Relaxed structures: CaAu4Bi4

In CaAu4Bi4, every Ca atom was replaced by Sr or Ba. Each began in the structure of CaAu4Bi4, and the atoms and the lattice relaxed within its symmetry.

CaAu4Bi4 (I4/m), relaxed in r2SCAN (our DFT code):
{"group": "I4/m", "cell": {"a": 9.983, "c": 4.872}, "sites": [["Au", "8h", 0.0721, 0.8119, 0.5], ["Bi", "8h", 0.1443, 0.661, 0], ["Ca", "2a", 0, 0, 0]]}

CaAu4Bi4 (I4/m), relaxed in HSE06 (our DFT code):
{"group": "I4/m", "cell": {"a": 9.996, "c": 4.87}, "sites": [["Au", "8h", 0.0707, 0.8106, 0.5], ["Bi", "8h", 0.1463, 0.6615, 0], ["Ca", "2a", 0, 0, 0]]}

CaAu4Bi4 (I4/m), relaxed in HSEsol (our DFT code):
{"group": "I4/m", "cell": {"a": 9.827, "c": 4.841}, "sites": [["Au", "8h", 0.0718, 0.8103, 0.5], ["Bi", "8h", 0.1424, 0.6606, 0], ["Ca", "2a", 0, 0, 0]]}

CaAu4Bi4 (I4/m), relaxed in LDA (SIESTA):
{"group": "I4/m", "cell": {"a": 9.733, "c": 4.81}, "sites": [["Au", "8h", 0.0747, 0.8137, 0.5], ["Bi", "8h", 0.1342, 0.6561, 0], ["Ca", "2a", 0, 0, 0]]}

SrAu4Bi4 (I4/m), relaxed in HSE06 (our DFT code):
{"group": "I4/m", "cell": {"a": 9.891, "c": 5.063}, "sites": [["Au", "8h", 0.0763, 0.804, 0.5], ["Bi", "8h", 0.1408, 0.656, 0], ["Sr", "2a", 0, 0, 0]]}

SrAu4Bi4 (I4/m), relaxed in HSEsol (our DFT code):
{"group": "I4/m", "cell": {"a": 9.727, "c": 5.024}, "sites": [["Au", "8h", 0.0768, 0.8046, 0.5], ["Bi", "8h", 0.1371, 0.6553, 0], ["Sr", "2a", 0, 0, 0]]}

SrAu4Bi4 (I4/m), relaxed in LDA (SIESTA):
{"group": "I4/m", "cell": {"a": 9.659, "c": 4.981}, "sites": [["Au", "8h", 0.0774, 0.8089, 0.5], ["Bi", "8h", 0.1317, 0.6537, 0], ["Sr", "2a", 0, 0, 0]]}

BaAu4Bi4 (I4/m), unstable to distortion according to a learned potential, relaxed in r2SCAN (our DFT code):
{"group": "I4/m", "cell": {"a": 9.956, "c": 5.212}, "sites": [["Au", "8h", 0.0832, 0.7921, 0.5], ["Ba", "2a", 0, 0, 0], ["Bi", "8h", 0.1414, 0.6529, 0]]}

BaAu4Bi4 (I4/m), unstable to distortion according to a learned potential, relaxed in HSE06 (our DFT code):
{"group": "I4/m", "cell": {"a": 9.94, "c": 5.209}, "sites": [["Au", "8h", 0.0828, 0.7922, 0.5], ["Ba", "2a", 0, 0, 0], ["Bi", "8h", 0.1413, 0.6524, 0]]}

BaAu4Bi4 (I4/m), unstable to distortion according to a learned potential, relaxed in HSEsol (our DFT code):
{"group": "I4/m", "cell": {"a": 9.736, "c": 5.171}, "sites": [["Au", "8h", 0.0818, 0.7976, 0.5], ["Ba", "2a", 0, 0, 0], ["Bi", "8h", 0.1365, 0.6514, 0]]}

BaAu4Bi4 (I4/m), unstable to distortion according to a learned potential, relaxed in LDA (SIESTA):
{"group": "I4/m", "cell": {"a": 9.63, "c": 5.133}, "sites": [["Au", "8h", 0.081, 0.8041, 0.5], ["Ba", "2a", 0, 0, 0], ["Bi", "8h", 0.1297, 0.6508, 0]]}

BaAu4Bi4 (I4/m), held on the lattice of CaAu4Bi4, relaxed in PBEsol (our DFT code) (doubtful):
{"group": "I4/m", "cell": {"a": 9.822, "c": 4.844}, "sites": [["Au", "8h", 0.0853, 0.8027, 0.5], ["Ba", "2a", 0, 0, 0], ["Bi", "8h", 0.134, 0.6453, 0]]}

BaAu4Bi4 (I4/m), held on the lattice of CaAu4Bi4, relaxed in r2SCAN (our DFT code):
{"group": "I4/m", "cell": {"a": 9.984, "c": 4.872}, "sites": [["Au", "8h", 0.0857, 0.7968, 0.5], ["Ba", "2a", 0, 0, 0], ["Bi", "8h", 0.1404, 0.6472, 0]]}

BaAu4Bi4 (I4/m), held on the lattice of CaAu4Bi4, relaxed in HSE06 (our DFT code):
{"group": "I4/m", "cell": {"a": 9.999, "c": 4.869}, "sites": [["Au", "8h", 0.085, 0.7961, 0.5], ["Ba", "2a", 0, 0, 0], ["Bi", "8h", 0.1414, 0.647, 0]]}

BaAu4Bi4 (I4/m), held on the lattice of CaAu4Bi4, relaxed in HSEsol (our DFT code):
{"group": "I4/m", "cell": {"a": 9.826, "c": 4.842}, "sites": [["Au", "8h", 0.0838, 0.799, 0.5], ["Ba", "2a", 0, 0, 0], ["Bi", "8h", 0.1383, 0.6475, 0]]}

BaAu4Bi4 (I4/m), held on the lattice of CaAu4Bi4, relaxed in LDA (SIESTA):
{"group": "I4/m", "cell": {"a": 9.734, "c": 4.81}, "sites": [["Au", "8h", 0.0832, 0.8061, 0.5], ["Ba", "2a", 0, 0, 0], ["Bi", "8h", 0.1323, 0.6463, 0]]}
